Relaxed structures: NiAl7

The amount of Ga in NiAl7 was varied, by putting it in place of one Al atom (next to 12 Al) in cells of 32, 16 and 8 atoms. In each cell the atoms and the lattice relaxed.

Ga substituting for Al (next to 12 Al) in NiAl7 (I4/mmm), 3.57% Ga, relaxed in PBEsol:
32
Lattice="-7.8938 0.009 -0.0195 -0.009 7.8938 0.0195 1.9519 1.9519 -7.6782" pbc="T T T"
Ni -1.99 1.961 -7.686
Ni 1.952 1.951 -7.677
Al -0.026 3.926 -7.674
Ni -2 5.904 -7.677
Al -3.974 7.88 -7.674
Al -0.019 1.947 -5.887
Al -3.967 1.96 -5.893
Al -5.938 3.934 -5.902
Al -2.004 3.932 -5.887
Al -3.973 5.904 -5.886
Al -0.026 5.907 -5.882
Al -5.95 7.882 -5.886
Al -2.001 7.878 -5.873
Al -3.962 3.942 -3.874
Ga -0.014 3.937 -3.875
Al -3.966 7.888 -3.866
Al -0.019 7.883 -3.855
Al -5.931 1.968 -3.82
Al -1.986 1.965 -3.812
Al -5.935 5.919 -3.81
Al -1.993 5.915 -3.801
Al -3.948 1.978 -1.803
Al -0.003 1.965 -1.787
Al -1.986 3.949 -1.787
Al -5.919 3.955 -1.798
Al -3.955 5.924 -1.793
Al -0.006 5.926 -1.779
Al -5.93 7.899 -1.793
Al -1.982 7.897 -1.783
Al -5.92 1.979 -0.013
Ni -0.006 3.945 0
Al -1.981 5.925 0.006

Ga substituting for Al (next to 12 Al) in NiAl7 (I4/mmm), 7.14% Ga, relaxed in PBEsol:
16
Lattice="3.8968 3.8968 0 3.9583 -3.9583 0 1.9484 1.9484 -7.7727" pbc="T T T"
Al 3.928 -0.031 -7.766
Al 5.9 -0.046 -5.966
Al 3.912 1.942 -5.966
Al 7.84 1.894 -5.966
Al 5.852 3.882 -5.966
Ga 3.928 -0.031 -3.939
Al 3.897 3.897 -3.92
Al 1.948 1.948 -3.843
Al 5.876 1.918 -3.845
Al 3.941 -2.001 -1.804
Al 1.957 -0.017 -1.804
Al 5.898 -0.045 -1.804
Al 3.914 1.94 -1.804
Ni 0 0 0.001
Ni 3.928 -0.031 -0.011
Al 1.948 1.948 -0.006

Ga substituting for Al (next to 12 Al) in NiAl7 (I4/mmm), 14.3% Ga, relaxed in PBEsol:
8
Lattice="0 -3.9207 0 -3.9207 0 0 1.9603 -1.9603 -7.8239" pbc="T T T"
Al 0 -3.921 -7.819
Al -1.96 -3.921 -6.013
Al 0 -1.96 -6.013
Ga 0 -3.921 -3.969
Al -1.96 -1.96 -3.861
Al -1.96 -3.921 -1.803
Al 0 -1.96 -1.803
Ni 0 -3.921 -0.014
